Relaxed structures: ZrNb2Mn

Superlattices of ZrNb2Mn and ZrV2Mn were built with (110) interfaces. Each has n planes of Nb and then n of V, and n was varied. Indices refer to the conventional cell of the ordered crystal (P4/mmm). Each stands free: its atoms and lattice relaxed, so the two kinds of layer share one in-plane lattice. The two pure crystals are given unstrained, in the same structure.

ZrNb2Mn (P4/mmm), relaxed in BEEF-vdW (VASP):
{"group": "P4/mmm", "cell": {"a": 3.108, "c": 7.249}, "sites": [["Mn", "1b", 0, 0, 0.5], ["Nb", "2h", 0.5, 0.5, 0.2932], ["Zr", "1a", 0, 0, 0]]}

ZrNbVMn (P4/mmm), 1 + 1 superlattice, relaxed in PBEsol (GPAW):
{"group": "P4/mmm", "cell": {"a": 4.233, "c": 6.968}, "sites": [["Mn", "2e", 0, 0.5, 0.5], ["Nb", "2g", 0, 0, 0.2864], ["V", "2h", 0.5, 0.5, 0.3057], ["Zr", "2f", 0, 0.5, 0]]}

ZrNbVMn (P4/mmm), 1 + 1 superlattice, relaxed in BEEF-vdW (VASP):
{"group": "P4/mmm", "cell": {"a": 4.282, "c": 7.102}, "sites": [["Mn", "2e", 0, 0.5, 0.5], ["Nb", "2g", 0, 0, 0.2894], ["V", "2h", 0.5, 0.5, 0.3059], ["Zr", "2f", 0, 0.5, 0]]}

ZrNbVMn (Pmma), 2 + 2 superlattice, relaxed in PBEsol (GPAW):
{"group": "Pmma", "cell": {"a": 4.238, "b": 6.98, "c": 8.431}, "sites": [["Mn", "2f", 0.25, 0.5, 0.3814], ["Mn", "2f", 0.25, 0.5, 0.8688], ["Nb", "4k", 0.25, 0.2867, 0.1313], ["V", "4k", 0.25, 0.3061, 0.6187], ["Zr", "2e", 0.25, 0, 0.3871], ["Zr", "2e", 0.25, 0, 0.8612]]}

ZrNbVMn (Pmma), 2 + 2 superlattice, relaxed in BEEF-vdW (VASP):
{"group": "Pmma", "cell": {"a": 4.295, "b": 7.085, "c": 8.544}, "sites": [["Mn", "2f", 0.25, 0.5, 0.3822], ["Mn", "2f", 0.25, 0.5, 0.8679], ["Nb", "4k", 0.25, 0.2885, 0.1311], ["V", "4k", 0.25, 0.3063, 0.6185], ["Zr", "2e", 0.25, 0, 0.3864], ["Zr", "2e", 0.25, 0, 0.8622]]}

ZrV2Mn (P4/mmm), relaxed in PBEsol (GPAW):
{"group": "P4/mmm", "cell": {"a": 2.901, "c": 6.859}, "sites": [["Mn", "1b", 0, 0, 0.5], ["V", "2h", 0.5, 0.5, 0.3011], ["Zr", "1a", 0, 0, 0]]}

ZrV2Mn (P4/mmm), relaxed in BEEF-vdW (VASP):
{"group": "P4/mmm", "cell": {"a": 2.943, "c": 6.922}, "sites": [["Mn", "1b", 0, 0, 0.5], ["V", "2h", 0.5, 0.5, 0.3015], ["Zr", "1a", 0, 0, 0]]}
